Orthorhombic LaNiSn from first principles

The starting structure is Materials Project mp-12613.

VASP relaxed the atoms and the lattice in PBE, with PBE PAW potentials (Ni_pv, Sn_d, La), a 520 eV cutoff, Gaussian smearing of 0.1 eV and 4×6×4 k-points along the computed cell's own vectors. The spins are collinear and spin–orbit coupling is left out, so no moment has an orbital part. An atom's moment is the part within a sphere round it, so the atoms' moments needn't add up to the cell's.

Computing times, on virtual CPUs of a shared Intel Xeon server
Method | k-points | Work | Runs | Total CPU time
PBE (VASP) | 4×6×4 | 1 cell of 12 atoms, relaxed | 8 | 43 h
A total includes any relaxation, mostly from another method's geometry, and further runs for band edges, spin states, other properties or references, whose cells and meshes can differ.

The PBE formation energy is against the pure elements, each relaxed by the same method, and has no fitted corrections. In a test on known compounds, such values lay typically 0.05 eV per atom from measured enthalpies, and over 0.18 in one case of ten. It doesn't show whether the crystal is stable against other compounds.

The crystal is orthorhombic, Pnma (No. 62), with a = 7.811 Å, b = 4.742 Å, c = 7.325 Å. These and the sites are of the conventional cell, and the computed one has 12 atoms.

Element | Site | Position | Spin moment in PBE (μB)
Ni | 4c | 0.1741, 1/4, 0.0754 | 0.00
Sn | 4c | 0.3207, 1/4, 0.3989 | 0.00
La | 4c | 0.0327, 3/4, 0.3123 | 0.00

Net spin moment of the 12-atom cell: PBE gives 0.00 μB
Formation energy: PBE gives −0.634 eV/atom
Volume: PBE gives 22.61 Å³ per atom

In PBE the state given has no atom with a moment of 0.1 μB or more, and no gap or one of under 0.1 eV. Its spins started with sizes of 1.5 μB on Ni. The crystal was first relaxed from a start with parallel spins, and two other patterns of signs were then tried at that geometry. Both ended with much the same moments as the first. An order that wasn't tried may lie lower. The relaxation kept the symmetry of the atoms and their starting spins. Any distortions of under 0.02 Å were then averaged out.